Relaxed structures: WIr5

In WIr5, every Ir atom was replaced by Co, Cu or Pt. Each began in the structure of WIr5, and the atoms and the lattice relaxed within its symmetry.

WCo5 (Amm2), spin-polarized, relaxed in r2SCAN (VASP):
{"group": "Amm2", "cell": {"a": 4.108, "b": 2.571, "c": 13.122}, "sites": [["Co", "2a", 0, 0, 0.3304], ["Co", "2a", 0, 0, 0.6785], ["Co", "2b", 0.5, 0, 0.2182], ["Co", "2b", 0.5, 0, 0.5612], ["Co", "2b", 0.5, 0, 0.8844], ["W", "2a", 0, 0, 0.0019]]}

WCo5 (Amm2), spin-polarized, relaxed in PBEsol (VASP):
{"group": "Amm2", "cell": {"a": 4.01, "b": 2.556, "c": 12.983}, "sites": [["Co", "2a", 0, 0, 0.33], ["Co", "2a", 0, 0, 0.6751], ["Co", "2b", 0.5, 0, 0.2224], ["Co", "2b", 0.5, 0, 0.5619], ["Co", "2b", 0.5, 0, 0.8848], ["W", "2a", 0, 0, 0.0003]]}

WCu5 (Amm2), relaxed in PBEsol (VASP):
{"group": "Amm2", "cell": {"a": 4.235, "b": 2.518, "c": 13.79}, "sites": [["Cu", "2a", 0, 0, 0.3291], ["Cu", "2a", 0, 0, 0.6701], ["Cu", "2b", 0.5, 0, 0.2257], ["Cu", "2b", 0.5, 0, 0.5639], ["Cu", "2b", 0.5, 0, 0.887], ["W", "2a", 0, 0, 0.9987]]}

WPt5 (Amm2), relaxed in PBEsol (VASP):
{"group": "Amm2", "cell": {"a": 4.526, "b": 2.778, "c": 14.401}, "sites": [["Pt", "2a", 0, 0, 0.3372], ["Pt", "2a", 0, 0, 0.6616], ["Pt", "2b", 0.5, 0, 0.2261], ["Pt", "2b", 0.5, 0, 0.5583], ["Pt", "2b", 0.5, 0, 0.893], ["W", "2a", 0, 0, 0.9983]]}

WCo5 (Amm2), held on the lattice of WIr5, spin-polarized, relaxed in r2SCAN (VASP):
{"group": "Amm2", "cell": {"a": 4.398, "b": 2.758, "c": 14.349}, "sites": [["Co", "2a", 0, 0, 0.3326], ["Co", "2a", 0, 0, 0.6833], ["Co", "2b", 0.5, 0, 0.1954], ["Co", "2b", 0.5, 0, 0.5572], ["Co", "2b", 0.5, 0, 0.9019], ["W", "2a", 0, 0, 0.0041]]}

WCo5 (Amm2), held on the lattice of WIr5, spin-polarized, relaxed in PBEsol (VASP):
{"group": "Amm2", "cell": {"a": 4.379, "b": 2.745, "c": 14.279}, "sites": [["Co", "2a", 0, 0, 0.3323], ["Co", "2a", 0, 0, 0.6738], ["Co", "2b", 0.5, 0, 0.2177], ["Co", "2b", 0.5, 0, 0.5593], ["Co", "2b", 0.5, 0, 0.8916], ["W", "2a", 0, 0, 0.9997]]}
